Crystal record: Sc4InSnC2 (P-6m2)

Sc4InSnC2 was derived from Ti4InSnC2 (P-6m2) by replacing Ti by Sc.

We optimised the atoms and lattice with plane-wave r2SCAN in our DFT code, keeping the symmetry. For comparison we relaxed it with the hybrid HSE06 (our DFT code), PBEsol (our DFT code) and the machine-learned potential PET-OMAD-S.

Computing times, on virtual CPUs of a shared AMD EPYC server
Method | k-points | One run
r2SCAN (our DFT code) | 14×14×3 | 94 s on 1 CPU
PBEsol (our DFT code) | 14×14×3 | 37 s on 1 CPU
r2SCAN+SOC (our DFT code) | 14×14×3 | 2.6 min on 1 CPU
HSE06 (our DFT code) | 11×11×3 | 63 s on 6 CPUs
PET-OMAD-S | n/a | under 1 s on 1 CPU
One run is the wall time to compute the 8-atom cell from scratch, at fixed geometry with those k-points, plus any analysis of its bands, orbitals and charges, which differs between methods.

The formation energy's elemental references include diamond-cubic C. HSE06 tends to make a metal's bands too wide and its moments too large, so a GGA is often nearer to measurement. The density of states is a broadened average over interpolated bands, and can be 20% or more from the value at the Fermi level itself.

The crystal is hexagonal (P-6m2). Its primitive cell in POSCAR format:
Sc4InSnC2
1.0
3.3619 0 0
-1.681 2.9115 0
0 0 15.0275
C Sc In Sn
2 4 1 1
Direct
0.6667 0.3333 0.2533
0.6667 0.3333 0.7467
0 0 0.3325
0 0 0.6675
0.3333 0.6667 0.1705
0.3333 0.6667 0.8295
0 0 0
0.3333 0.6667 0.5

Formation energy (eV/atom): r2SCAN gives −0.783, HSE06 gives −0.765, PBEsol gives −0.678, PET-OMAD-S gives −0.667
Volume per atom (Å³): r2SCAN gives 18.39, HSE06 gives 18.35, PBEsol gives 17.90, PET-OMAD-S gives 17.91
Bulk modulus (GPa): r2SCAN gives 95, HSE06 gives 97, PBEsol gives 95, PET-OMAD-S gives 83
Density of states at E_F (states/eV per atom): r2SCAN gives 0.31, HSE06 gives 0.20, PBEsol gives 0.48
Shear modulus (GPa): r2SCAN gives 64, HSE06 gives 70, PBEsol gives 61, PET-OMAD-S gives 51
Debye temperature from elasticity (K): r2SCAN gives 449, HSE06 gives 469, PBEsol gives 438, PET-OMAD-S gives 402

It has no band gap in r2SCAN, and the states at the Fermi level are mainly Sc d. It has none in HSE06 either. GAM in the program VASP disagrees on the formation energy, giving −0.222 eV/atom.

At 0 K, PBEsol finds no imaginary vibration at the zone centre.